Relaxed structures: PbSnSeTe

Superlattices of PbSnSeTe and PbSnSTe were built with (001) interfaces. Each has n planes of Se and then n of S, and n was varied. Indices refer to the conventional cell of the ordered crystal (P4/mmm). Each stands free: its atoms and lattice relaxed, so the two kinds of layer share one in-plane lattice. The two pure crystals are given unstrained, in the same structure.

PbSnSeTe (P4/mmm), unstable to distortion according to a learned potential, relaxed in LDA (VASP):
{"group": "P4/mmm", "cell": {"a": 4.37, "c": 6.148}, "sites": [["Pb", "1a", 0, 0, 0], ["Se", "1b", 0, 0, 0.5], ["Sn", "1d", 0.5, 0.5, 0.5], ["Te", "1c", 0.5, 0.5, 0]]}

Pb2Sn2SeSTe2 (P4/mmm), 2 + 2 superlattice, unstable to distortion according to a learned potential, relaxed in LDA (VASP):
{"group": "P4/mmm", "cell": {"a": 4.337, "c": 24.462}, "sites": [["Pb", "1a", 0, 0, 0], ["Pb", "1b", 0, 0, 0.5], ["Pb", "2g", 0, 0, 0.2439], ["S", "2g", 0, 0, 0.1234], ["Se", "2g", 0, 0, 0.3735], ["Sn", "2h", 0.5, 0.5, 0.1247], ["Sn", "2h", 0.5, 0.5, 0.3747], ["Te", "1c", 0.5, 0.5, 0], ["Te", "1d", 0.5, 0.5, 0.5], ["Te", "2h", 0.5, 0.5, 0.2497]]}

PbSnSTe (P4/mmm), unstable to distortion according to a learned potential, relaxed in LDA (VASP):
{"group": "P4/mmm", "cell": {"a": 4.321, "c": 6.061}, "sites": [["Pb", "1a", 0, 0, 0], ["S", "1b", 0, 0, 0.5], ["Sn", "1d", 0.5, 0.5, 0.5], ["Te", "1c", 0.5, 0.5, 0]]}
